Relaxed structures: NbWSe2Te2

In NbWSe2Te2, every Nb atom was replaced by Ti, V or Ta. Each began in the structure of NbWSe2Te2, and the atoms and the lattice relaxed within its symmetry.

NbWSe2Te2 (P-6m2), relaxed in r2SCAN+rVV10 (our DFT code):
{"group": "P-6m2", "cell": {"a": 3.454, "c": 13.832}, "sites": [["Nb", "1a", 0, 0, 0], ["Se", "2g", 0, 0, 0.3833], ["Te", "2h", "1/3", "2/3", 0.1393], ["W", "1d", "1/3", "2/3", 0.5]]}

NbWSe2Te2 (P-6m2), relaxed in optB88-vdW (CP2K):
{"group": "P-6m2", "cell": {"a": 3.514, "c": 13.972}, "sites": [["Nb", "1a", 0, 0, 0], ["Se", "2g", 0, 0, 0.3833], ["Te", "2h", "1/3", "2/3", 0.1395], ["W", "1d", "1/3", "2/3", 0.5]]}

TiWSe2Te2 (P-6m2), relaxed in r2SCAN+rVV10 (our DFT code):
{"group": "P-6m2", "cell": {"a": 3.469, "c": 13.694}, "sites": [["Se", "2g", 0, 0, 0.3825], ["Te", "2h", "1/3", "2/3", 0.1359], ["Ti", "1a", 0, 0, 0], ["W", "1d", "1/3", "2/3", 0.5]]}

TiWSe2Te2 (P-6m2), relaxed in rVV10 (our DFT code):
{"group": "P-6m2", "cell": {"a": 3.513, "c": 13.754}, "sites": [["Se", "2g", 0, 0, 0.3806], ["Te", "2h", "1/3", "2/3", 0.1378], ["Ti", "1a", 0, 0, 0], ["W", "1d", "1/3", "2/3", 0.5]]}

VWSe2Te2 (P-6m2), spin-polarized, relaxed in r2SCAN+rVV10 (our DFT code):
{"group": "P-6m2", "cell": {"a": 3.428, "c": 13.616}, "sites": [["Se", "2g", 0, 0, 0.3808], ["Te", "2h", "1/3", "2/3", 0.1311], ["V", "1a", 0, 0, 0], ["W", "1d", "1/3", "2/3", 0.5]]}

TaWSe2Te2 (P-6m2), relaxed in r2SCAN+rVV10 (our DFT code):
{"group": "P-6m2", "cell": {"a": 3.475, "c": 13.66}, "sites": [["Se", "2g", 0, 0, 0.3823], ["Ta", "1a", 0, 0, 0], ["Te", "2h", "1/3", "2/3", 0.1387], ["W", "1d", "1/3", "2/3", 0.5]]}

TaWSe2Te2 (P-6m2), relaxed in rVV10 (our DFT code):
{"group": "P-6m2", "cell": {"a": 3.522, "c": 13.74}, "sites": [["Se", "2g", 0, 0, 0.3807], ["Ta", "1a", 0, 0, 0], ["Te", "2h", "1/3", "2/3", 0.1408], ["W", "1d", "1/3", "2/3", 0.5]]}

TaWSe2Te2 (P-6m2), relaxed in optB88-vdW (CP2K):
{"group": "P-6m2", "cell": {"a": 3.532, "c": 13.825}, "sites": [["Se", "2g", 0, 0, 0.3824], ["Ta", "1a", 0, 0, 0], ["Te", "2h", "1/3", "2/3", 0.1382], ["W", "1d", "1/3", "2/3", 0.5]]}

TiWSe2Te2 (P-6m2), held on the lattice of NbWSe2Te2, relaxed in r2SCAN+rVV10 (our DFT code):
{"group": "P-6m2", "cell": {"a": 3.454, "c": 13.832}, "sites": [["Se", "2g", 0, 0, 0.3832], ["Te", "2h", "1/3", "2/3", 0.1352], ["Ti", "1a", 0, 0, 0], ["W", "1d", "1/3", "2/3", 0.5]]}

TiWSe2Te2 (P-6m2), held on the lattice of NbWSe2Te2, relaxed in rVV10 (our DFT code):
{"group": "P-6m2", "cell": {"a": 3.502, "c": 13.878}, "sites": [["Se", "2g", 0, 0, 0.3813], ["Te", "2h", "1/3", "2/3", 0.1371], ["Ti", "1a", 0, 0, 0], ["W", "1d", "1/3", "2/3", 0.5]]}
